Orthorhombic IrPt2Cu3 from first principles

IrPt2Cu3 was built from CoPt2Cu3 (Pmmm; itself made from Cu by substitution) by replacing Co by Ir.

The geometry is from PBEsol (our DFT code, 420 eV cutoff) under symmetry constraints. Values from the hybrid HSE06 (our DFT code), the machine-learned potential SevenNet-l3i5 and r2SCAN (our DFT code) follow a separate relaxation.

Computing times, on virtual CPUs of a shared AMD EPYC server
Method | k-points | One run
PBEsol (our DFT code) | 15×11×5 | 54 s on 1 CPU
r2SCAN (our DFT code) | 15×11×5 | 30 s on 1 CPU
OFR2 (VASP) | 15×11×5 | not given
HSE06 (our DFT code) | 12×9×4 | 38 s on 6 CPUs
HSE12s (our DFT code) | 12×9×4 | 40 s on 6 CPUs
SevenNet-l3i5 | n/a | under 1 s on 1 CPU
One run is the wall time to compute the 6-atom cell from scratch, at fixed geometry with those k-points, plus any analysis of its bands, orbitals and charges, which differs between methods.

HSE06 tends to make a metal's bands too wide and its moments too large, so a GGA is often nearer to measurement. The density of states is a broadened average over interpolated bands, and can be 20% or more from the value at the Fermi level itself.

data_IrPt2Cu3
_symmetry_space_group_name_H-M 'Pmmm'
_symmetry_Int_Tables_number 47
_cell_length_a 2.687
_cell_length_b 3.74
_cell_length_c 7.883
_cell_angle_alpha 90
_cell_angle_beta 90
_cell_angle_gamma 90
loop_
_atom_site_label
_atom_site_fract_x
_atom_site_fract_y
_atom_site_fract_z
Ir1 0.5 0.5 0.5
Cu1 0 0 0
Cu2 0.5 0.5 0.156
Pt1 0 0 0.3214

At 0 K, PBEsol finds no imaginary vibration at the zone centre.

Property | PBEsol | HSE06 | SevenNet-l3i5 | r2SCAN
Formation energy (eV/atom) | −0.013 | −0.055 | −0.066 | −0.028
Volume per atom (Å³) | 13.21 | 13.50 | 13.68 | 13.39
Bulk modulus (GPa) | 237 | 209 | 219 | 228
Density of states at E_F (states/eV per atom) | 0.75 | 0.44 | n/a | 0.69
Shear modulus (GPa) | 74 | 74 | 58 | 71
Debye temperature from elasticity (K) | 303 | 304 | 271 | 297
Highest phonon at Γ (cm⁻¹) | 230 | 211 | 223 | 226

It has no band gap in PBEsol, and the states at the Fermi level are mainly Pt d and Ir d. It has none in HSE06 or HSE12s either.